Monoclinic La6Te4SO from first principles

La6Te4SO was built from La3Te2S (P-3m1) by replacing 50% of the S by O in an ordered pattern.

How was it computed?
The DFT code relaxed the cell in r2SCAN, with the DFT code's soft PAW datasets, plane waves to 500 eV, Gaussian smearing of 0.1 eV. A copy was also relaxed with the hybrid HSE06 and PBEsol.

Computing times, on virtual CPUs of a shared AMD EPYC server
Method | k-points | One run
r2SCAN | 7×7×7 | 3 min on 2 CPUs
PBEsol | 7×7×7 | 1.7 min on 2 CPUs
r2SCAN+rVV10 | 7×7×7 | 2.3 min on 2 CPUs
HSE06 | 7×7×7 | 1.8 min on 16 CPUs
One run is the wall time to compute the 12-atom cell from scratch, at fixed geometry with those k-points, plus any analysis of its bands, orbitals and charges, which differs between methods.

The formation energy's elemental references include the S8 molecule. HSE06 tends to make a metal's bands too wide and its moments too large, so a GGA is often nearer to measurement. The density of states is a broadened average over interpolated bands, and can be 20% or more from the value at the Fermi level itself.

Where are the atoms?
The crystal is monoclinic (C2/m). Its primitive cell in POSCAR format:
La6Te4SO
1.0
-4.2667 0 0
0 7.4235 0.0163
2.1333 -3.7355 -11.1694
O S Te La
1 1 4 6
Direct
0.75 0.75 0.5
0.25 0.25 0.5
0.5975 0.9317 0.195
0.088 0.4224 0.1759
0.412 0.0776 0.8241
0.9025 0.5683 0.805
0.0016 0.9891 0.0032
0.4984 0.5109 0.9968
0.8141 0.118 0.6281
0.3116 0.6661 0.6233
0.1884 0.8339 0.3767
0.6859 0.382 0.3719

What is known of its stability?
At 0 K, r2SCAN finds no imaginary vibration at the zone centre. Its r2SCAN energy of mixing from La3Te2S and La3Te2O in the P-3m1 structure is +13 meV/atom.

What does the calculation predict?
Property | r2SCAN | HSE06 | PBEsol
Formation energy (eV/atom) | −2.039 | −1.977 | −1.836
Volume per atom (Å³) | 29.46 | 28.97 | 28.07
Bulk modulus (GPa) | n/a | n/a | 71
Density of states within 0.4 eV of E_F (states/eV per atom) | 0.57 | 0.45 | 0.59
Shear modulus (GPa) | n/a | n/a | 33

It has no band gap in r2SCAN. It has none in HSE06 either.